Relaxed structures: MgYPd

In MgYPd, one Mg atom in 9 was replaced by Mn, Ag or Cd. All runs used one cell of 27 atoms, in which the atoms and the lattice relaxed.

MgYPd (started in P-62m), relaxed in HSE06:
{"group": "P31m", "cell": {"a": 7.472, "c": 4.058}, "sites": [["Mg", "3c", 0, 0.7555, 0.5001], ["Pd", "1a", 0, 0, 0.0002], ["Pd", "2b", "1/3", "2/3", 0.4999], ["Y", "3c", 0, 0.4121, 0]]}

MgYPd (started in P-62m), relaxed in HSEsol:
{"group": "P31m", "cell": {"a": 7.407, "c": 4.015}, "sites": [["Mg", "3c", 0, 0.2446, 0.4999], ["Pd", "1a", 0, 0, 0.9998], ["Pd", "2b", "1/3", "2/3", 0.5001], ["Y", "3c", 0, 0.5876, 0.0001]]}

Mn substituting for Mg in MgYPd (P-62m), 1 in 9, spin-polarized, relaxed in r2SCAN:
27
Lattice="7.4207 0 4.0443 -3.7139 6.4478 4.0509 -3.7139 -6.4478 4.0509" pbc="T T T"
Mg 0.917 -1.571 2.024
Mg 0.917 1.571 2.024
Mg -1.812 0 2.051
Y -1.533 -2.664 4.046
Pd 0.013 0 4.045
Y 3.097 0 4.034
Pd 7.377 0 4.044
Y -1.533 2.664 4.046
Mg -1.816 0 6.046
Pd 0.024 -4.318 6.073
Pd -3.723 -2.152 6.067
Pd 3.704 -2.153 6.079
Mg 0.904 -1.569 6.068
Mg 0.904 1.569 6.068
Pd -3.723 2.152 6.067
Pd 3.704 2.153 6.079
Pd 0.024 4.318 6.073
Y 2.165 -3.813 8.088
Y -1.543 -2.634 8.11
Y -4.326 0 8.111
Pd -0.052 0 8.1
Y 3.046 0 8.098
Y -1.543 2.634 8.11
Y 2.165 3.813 8.088
Mg 0.885 -1.558 10.125
Mn -1.8 0 10.124
Mg 0.885 1.558 10.125

Mn substituting for Mg in MgYPd (P-62m), 1 in 9, spin-polarized, relaxed in PBEsol:
27
Lattice="7.3414 0 4.0037 -3.673 6.3836 4.008 -3.673 -6.3836 4.008" pbc="T T T"
Mg 0.919 -1.565 2.002
Mg -1.804 0 2.046
Mg 0.919 1.565 2.002
Y -1.51 -2.643 4.004
Pd 0.026 0 4.003
Y 3.08 0 3.991
Pd 7.28 0 4.001
Y -1.51 2.643 4.004
Pd 0.035 -4.289 6.01
Pd -3.685 -2.133 5.996
Pd 3.665 -2.129 6.023
Mg 0.901 -1.566 6.007
Mg -1.811 0 5.968
Mg 0.901 1.566 6.007
Pd -3.685 2.133 5.996
Pd 3.665 2.129 6.023
Pd 0.035 4.289 6.01
Y 2.14 -3.789 8.001
Y -1.528 -2.599 8.029
Y -4.267 0 8.026
Pd -0.071 0 8.017
Y 3 0 8.016
Y -1.528 2.599 8.029
Y 2.14 3.789 8.001
Mg 0.874 -1.551 10.02
Mn -1.775 0 10.017
Mg 0.874 1.551 10.02

Mn substituting for Mg in MgYPd (P-62m), 1 in 9, spin-polarized, relaxed in HSE06:
27
Lattice="7.4454 0 4.0532 -3.7285 6.4668 4.064 -3.7285 -6.4668 4.064" pbc="T T T"
Mg 0.918 -1.585 2.035
Mg -1.825 0 2.046
Mg 0.918 1.585 2.035
Y 3.095 0 4.045
Y -1.543 -2.665 4.058
Pd 0.002 0 4.059
Pd 7.431 0 4.065
Y -1.543 2.665 4.058
Pd 0.011 -4.319 6.091
Pd -3.739 -2.157 6.089
Pd 3.716 -2.161 6.091
Mg 0.908 -1.581 6.081
Mg -1.831 0 6.075
Mg 0.908 1.581 6.081
Pd -3.739 2.157 6.089
Pd 3.716 2.161 6.091
Pd 0.011 4.319 6.091
Y 2.172 -3.82 8.113
Y -1.549 -2.64 8.131
Y -4.358 0 8.137
Pd -0.027 0 8.113
Y 3.056 0 8.117
Y -1.549 2.64 8.131
Y 2.172 3.82 8.113
Mg 0.889 -1.569 10.154
Mn -1.822 0 10.155
Mg 0.889 1.569 10.154

Mn substituting for Mg in MgYPd (P-62m), 1 in 9, spin-polarized, relaxed in HSEsol:
27
Lattice="7.3766 0 4.0075 -3.6953 6.4086 4.0205 -3.6953 -6.4086 4.0205" pbc="T T T"
Mg 0.911 -1.571 2.011
Mg -1.81 0 2.029
Mg 0.911 1.571 2.011
Y -1.529 -2.643 4.014
Pd 0.006 0 4.014
Y 3.072 0 4
Pd 7.354 0 4.017
Y -1.529 2.643 4.014
Pd 0.011 -4.283 6.024
Pd -3.707 -2.138 6.021
Pd 3.68 -2.141 6.026
Mg 0.9 -1.567 6.016
Mg -1.816 0 6.005
Mg 0.9 1.567 6.016
Pd -3.707 2.138 6.021
Pd 3.68 2.141 6.026
Pd 0.011 4.283 6.024
Y 2.147 -3.786 8.024
Y -1.538 -2.617 8.043
Y -4.313 0 8.049
Pd -0.034 0 8.026
Y 3.026 0 8.029
Y -1.538 2.617 8.043
Y 2.147 3.786 8.024
Mg 0.878 -1.555 10.045
Mn -1.807 0 10.044
Mg 0.878 1.555 10.045

Ag substituting for Mg in MgYPd (P-62m), 1 in 9, relaxed in r2SCAN:
27
Lattice="7.4579 0 4.0329 -3.727 6.4414 4.0291 -3.727 -6.4414 4.0291" pbc="T T T"
Mg -1.804 0 2.029
Mg 0.906 -1.592 2.05
Mg 0.906 1.592 2.05
Y -1.56 -2.668 4.03
Pd -0.006 0 4.033
Y 3.133 0 3.991
Y -1.56 2.668 4.03
Pd 3.74 -2.159 6.025
Pd -3.742 -2.135 6.048
Mg 0.927 -1.574 6.019
Mg -1.825 0 6.016
Mg 0.927 1.574 6.019
Pd -3.742 2.135 6.048
Pd 3.74 2.159 6.025
Pd -0.058 -4.228 6.069
Pd -0.058 4.228 6.069
Y 2.188 -3.839 8.026
Pd 0.054 0 8.009
Y 3.081 0 8.038
Y 2.188 3.839 8.026
Y -1.543 -2.583 8.095
Pd -7.366 0 8.104
Y -4.337 0 8.123
Y -1.543 2.583 8.095
Mg 0.907 -1.543 10.067
Ag -1.858 0 10.089
Mg 0.907 1.543 10.067

Ag substituting for Mg in MgYPd (P-62m), 1 in 9, relaxed in PBEsol:
27
Lattice="7.3909 0 3.9889 -3.6946 6.3835 3.9872 -3.6946 -6.3835 3.9872" pbc="T T T"
Pd 0.08 0 0.046
Mg 0.905 -1.59 2.03
Mg -1.802 0 2.004
Mg 0.905 1.59 2.03
Y 3.109 0 3.944
Y -1.547 -2.64 3.99
Pd -0.011 0 3.989
Y -1.547 2.64 3.99
Pd -0.053 -4.195 6.005
Pd -3.714 -2.116 5.984
Pd 3.706 -2.137 5.959
Mg 0.925 -1.57 5.953
Mg -1.824 0 5.956
Mg 0.925 1.57 5.953
Pd -3.714 2.116 5.984
Pd 3.706 2.137 5.959
Pd -0.053 4.195 6.005
Y 2.169 -3.808 7.937
Pd 0.049 0 7.925
Y 2.169 3.808 7.937
Y -1.531 -2.553 8.013
Y -4.298 0 8.041
Y 3.049 0 7.953
Y -1.531 2.553 8.013
Mg 0.898 -1.54 9.961
Ag -1.847 0 9.982
Mg 0.898 1.54 9.961

Ag substituting for Mg in MgYPd (P-62m), 1 in 9, relaxed in HSE06:
27
Lattice="7.4663 0 4.0448 -3.7297 6.4689 4.0385 -3.7297 -6.4689 4.0385" pbc="T T T"
Pd 0.1 0 0.057
Mg -1.812 0 2.031
Mg 0.909 -1.608 2.06
Mg 0.909 1.608 2.06
Y -1.565 -2.674 4.04
Pd -0.006 0 4.044
Y 3.136 0 4.001
Y -1.565 2.674 4.04
Pd 3.749 -2.172 6.04
Mg 0.933 -1.587 6.03
Mg -1.834 0 6.033
Mg 0.933 1.587 6.03
Pd 3.749 2.172 6.04
Pd -0.058 -4.24 6.085
Pd -3.746 -2.143 6.064
Pd -3.746 2.143 6.064
Pd -0.058 4.24 6.085
Y 2.188 -3.857 8.046
Pd 0.069 0 8.02
Y 2.188 3.857 8.046
Y -1.544 -2.588 8.114
Y -4.341 0 8.147
Y 3.087 0 8.054
Y -1.544 2.588 8.114
Mg 0.908 -1.551 10.093
Ag -1.857 0 10.114
Mg 0.908 1.551 10.093

Ag substituting for Mg in MgYPd (P-62m), 1 in 9, relaxed in HSEsol:
27
Lattice="7.3967 0 3.9986 -3.6955 6.4114 3.9933 -3.6955 -6.4114 3.9933" pbc="T T T"
Pd 0.095 0 0.053
Mg 0.903 -1.594 2.037
Mg -1.796 0 2.009
Mg 0.903 1.594 2.037
Y -1.552 -2.652 3.995
Pd -0.006 0 3.999
Y 3.114 0 3.954
Y -1.552 2.652 3.995
Pd -0.052 -4.206 6.018
Pd 3.714 -2.152 5.972
Pd -3.715 -2.125 5.994
Mg 0.926 -1.574 5.963
Mg -1.82 0 5.963
Mg 0.926 1.574 5.963
Pd -3.715 2.125 5.994
Pd 3.714 2.152 5.972
Pd -0.052 4.206 6.018
Pd 0.058 0 7.931
Y 2.167 -3.828 7.954
Y -1.533 -2.561 8.025
Y 3.059 0 7.964
Y -1.533 2.561 8.025
Y 2.167 3.828 7.954
Y -4.294 0 8.057
Mg 0.898 -1.538 9.978
Ag -1.842 0 10.001
Mg 0.898 1.538 9.978

Cd substituting for Mg in MgYPd (P-62m), 1 in 9, relaxed in r2SCAN:
27
Lattice="7.4757 0 4.028 -3.7404 6.4601 4.0328 -3.7404 -6.4601 4.0328" pbc="T T T"
Pd 0.069 0 0.036
Mg 0.911 -1.592 2.039
Mg -1.813 0 2.014
Mg 0.911 1.592 2.039
Y -1.562 -2.663 4.037
Pd -0.017 0 4.029
Y 3.115 0 4.004
Y -1.562 2.663 4.037
Pd 3.744 -2.158 6.027
Mg 0.917 -1.573 6.025
Mg -1.829 0 6.037
Mg 0.917 1.573 6.025
Pd 3.744 2.158 6.027
Pd -0.043 -4.254 6.062
Pd -3.758 -2.141 6.053
Pd -3.758 2.141 6.053
Pd -0.043 4.254 6.062
Y 2.188 -3.818 8.039
Pd 0.044 0 8.029
Y 3.087 0 8.044
Y 2.188 3.818 8.039
Y -1.549 -2.621 8.08
Y -4.373 0 8.104
Y -1.549 2.621 8.08
Mg 0.908 -1.561 10.076
Cd -1.862 0 10.09
Mg 0.908 1.561 10.076

Cd substituting for Mg in MgYPd (P-62m), 1 in 9, relaxed in PBEsol:
27
Lattice="7.4064 0 3.9868 -3.7055 6.4023 3.9913 -3.7055 -6.4023 3.9913" pbc="T T T"
Pd 0.062 0 0.035
Mg 0.909 -1.589 2.018
Mg -1.809 0 1.993
Mg 0.909 1.589 2.018
Y -1.546 -2.637 3.995
Pd -0.017 0 3.988
Y 3.088 0 3.961
Y -1.546 2.637 3.995
Pd -0.038 -4.221 6
Pd -3.723 -2.122 5.991
Pd 3.709 -2.137 5.966
Mg 0.916 -1.57 5.963
Mg -1.825 0 5.977
Mg 0.916 1.57 5.963
Pd -3.723 2.122 5.991
Pd 3.709 2.137 5.966
Pd -0.038 4.221 6
Pd 0.04 0 7.947
Y 2.169 -3.787 7.956
Y -1.535 -2.593 7.998
Y -4.332 0 8.022
Y 3.057 0 7.962
Y -1.535 2.593 7.998
Y 2.169 3.787 7.956
Mg 0.902 -1.558 9.972
Cd -1.851 0 9.985
Mg 0.902 1.558 9.972

Cd substituting for Mg in MgYPd (P-62m), 1 in 9, relaxed in HSE06:
27
Lattice="7.4854 0 4.0358 -3.7474 6.48 4.0446 -3.7474 -6.48 4.0446" pbc="T T T"
Pd 0.079 0 0.043
Mg 0.914 -1.605 2.047
Mg -1.82 0 2.018
Mg 0.914 1.605 2.047
Pd -0.019 0 4.042
Y 3.122 0 4.008
Y -1.57 -2.665 4.051
Y -1.57 2.665 4.051
Pd 3.75 -2.165 6.041
Mg 0.92 -1.583 6.038
Mg 0.92 1.583 6.038
Pd 3.75 2.165 6.041
Pd -0.043 -4.264 6.077
Pd -3.771 -2.147 6.069
Mg -1.842 0 6.057
Pd -3.771 2.147 6.069
Pd -0.043 4.264 6.077
Pd 0.05 0 8.044
Y 2.184 -3.837 8.057
Y -1.556 -2.622 8.101
Y -4.382 0 8.133
Y 3.089 0 8.061
Y -1.556 2.622 8.101
Y 2.184 3.837 8.057
Mg 0.904 -1.57 10.103
Cd -1.868 0 10.115
Mg 0.904 1.57 10.103

Cd substituting for Mg in MgYPd (P-62m), 1 in 9, relaxed in HSEsol:
27
Lattice="7.4184 0 3.9882 -3.7152 6.4213 3.9994 -3.7152 -6.4213 3.9994" pbc="T T T"
Pd 0.074 0 0.04
Mg 0.907 -1.592 2.024
Mg -1.807 0 1.995
Mg 0.907 1.592 2.024
Y -1.558 -2.641 4.005
Pd -0.023 0 3.996
Y 3.101 0 3.959
Y -1.558 2.641 4.005
Pd -0.04 -4.229 6.008
Pd -3.741 -2.128 6.001
Pd 3.715 -2.145 5.972
Mg 0.912 -1.569 5.968
Mg -1.83 0 5.988
Mg 0.912 1.569 5.968
Pd -3.741 2.128 6.001
Pd 3.715 2.145 5.972
Pd -0.04 4.229 6.008
Y 2.162 -3.804 7.963
Y -1.546 -2.595 8.011
Y -4.338 0 8.044
Pd 0.041 0 7.954
Y 3.063 0 7.968
Y -1.546 2.595 8.011
Y 2.162 3.804 7.963
Mg 0.894 -1.556 9.988
Cd -1.854 0 10.001
Mg 0.894 1.556 9.988
